Computed properties of Hg2Sn2Bi3As (C2)

This crystal was derived from ZnSnAs2 (I-42d) by replacing Zn by Hg, then replacing 75% of the As by Bi in an ordered pattern.

How was it computed?
Our DFT code relaxed the cell in r2SCAN, with our DFT code's soft PAW datasets, plane waves to 500 eV, Gaussian smearing of 0.1 eV. That geometry also served for the hybrid HSE06 (our DFT code). A copy was also relaxed with PBEsol (our DFT code).

Computing times, on virtual CPUs of a shared AMD EPYC server
Method | k-points | One run
r2SCAN (our DFT code) | 8×8×8 | 3.8 min on 4 CPUs
r2SCAN (VASP) | 8×8×8 | not given
PBEsol (our DFT code) | 8×8×8 | 3.4 min on 2 CPUs
rSCAN (VASP) | 8×8×8 | not given
TASK (VASP) | 8×8×8 | not given
HSE06 (our DFT code) | 8×8×8 | 2.7 min on 16 CPUs
HISS+SOC (our DFT code) | 5×5×5 | 4.6 min on 16 CPUs
One run is the wall time to compute the 8-atom cell from scratch, at fixed geometry with those k-points, plus any analysis of its bands, orbitals and charges, which differs between methods.

An atom moved by 0.8 Å as the cell relaxed, so its bonds may not be those that it was built with. HSE06 tends to make a metal's bands too wide and its moments too large, so a GGA is often nearer to measurement. The density of states is a broadened average over interpolated bands, and can be 20% or more from the value at the Fermi level itself.

Where are the atoms?
The crystal is monoclinic (C2). Its primitive cell in fractional coordinates:
a, b, c = 7.834, 8.064, 8.064 Å; α, β, γ = 132.87°, 130.19°, 71.57°
Hg 0.8502 0.2384 0.6084
Hg 0.8998 0.0082 0.8882
Bi 0.6222 0.5601 0.458
Bi 0.375 0.9275 0.0525
Bi 0.1278 0.0857 0.4379
As 0.875 0.4202 0.0452
Sn 0.2649 0.7515 0.5233
Sn 0.4851 0.5084 0.9867

What is known of its stability?
At 0 K, the machine-learned potential PET-OMAD-S finds no imaginary vibration in a supercell of 64 atoms. In r2SCAN it is unstable against its elements.

What does the calculation predict?
Property | Method and value
Formation energy (eV/atom) | r2SCAN gives 0.072, PBEsol gives 0.092
Volume per atom (Å³) | r2SCAN gives 34.79, PBEsol gives 33.34
Density of states within 0.4 eV of E_F (states/eV per atom) | r2SCAN gives 0.14, HSE06 gives 0.09, PBEsol gives 0.22

It has no band gap in r2SCAN. It has none in HSE06 either.